LaScIn2N4 (Cmmm)

LaScIn2N4 was derived from YScIn2N4 (Cmmm; itself made from ScN by substitution) by replacing Y by Al, then replacing Al by La.

The geometry is from r2SCAN (our DFT code, 500 eV cutoff) under symmetry constraints. Values from PBEsol (our DFT code), the machine-learned potential PET-OMat-S and rMS-RPBEl (VASP) follow a separate relaxation.

Computing times, on virtual CPUs of a shared AMD EPYC server
Method | k-points | One run
r2SCAN (our DFT code) | 7×7×12 | 79 s on 1 CPU
r2SCAN (VASP) | 7×7×12 | not given
PBEsol (our DFT code) | 7×7×12 | 44 s on 1 CPU
rMS-RPBEl (VASP) | 7×7×12 | not given
r2SCAN+D3(BJ)-ATM+SOC (our DFT code) | 7×7×12 | 75 s on 2 CPUs
HSE06 (our DFT code) | 7×7×11 | 46 s on 6 CPUs
PET-OMat-S | n/a | under 1 s on 1 CPU
One run is the wall time to compute the 8-atom cell from scratch, at fixed geometry with those k-points, plus any analysis of its bands, orbitals and charges, which differs between methods.

rMS-RPBEl is a regularised meta-GGA “made simple”, meant for molecules on metals. The density of states is a broadened average over interpolated bands, and can be 20% or more from the value at the Fermi level itself.

data_LaScIn2N4
_symmetry_space_group_name_H-M 'Cmmm'
_symmetry_Int_Tables_number 65
_cell_length_a 6.83
_cell_length_b 9.55
_cell_length_c 3.38
_cell_angle_alpha 90
_cell_angle_beta 90
_cell_angle_gamma 90
loop_
_atom_site_label
_atom_site_fract_x
_atom_site_fract_y
_atom_site_fract_z
N1 0.2256 0 0
N2 0 0.2378 0.5
Sc1 0 0 0.5
La1 0 0.5 0.5
In1 0.25 0.25 0

Property | Method and value
Formation energy (eV/atom) | r2SCAN gives −0.784, PBEsol gives −0.681, PET-OMat-S gives −0.621, rMS-RPBEl gives −0.466
Volume per atom (Å³) | r2SCAN gives 13.78, PBEsol gives 13.56, PET-OMat-S gives 14.07, rMS-RPBEl gives 14.03
Density of states at E_F (states/eV per atom) | r2SCAN gives 0.06, PBEsol gives 0.08, rMS-RPBEl gives 0.07
Highest phonon at Γ (cm⁻¹) | PET-OMat-S gives 579

It has no band gap in r2SCAN, and the states at the Fermi level are mainly N p.

At 0 K, PBEsol finds it unstable, with imaginary vibration at the zone centre (down to 97i cm⁻¹).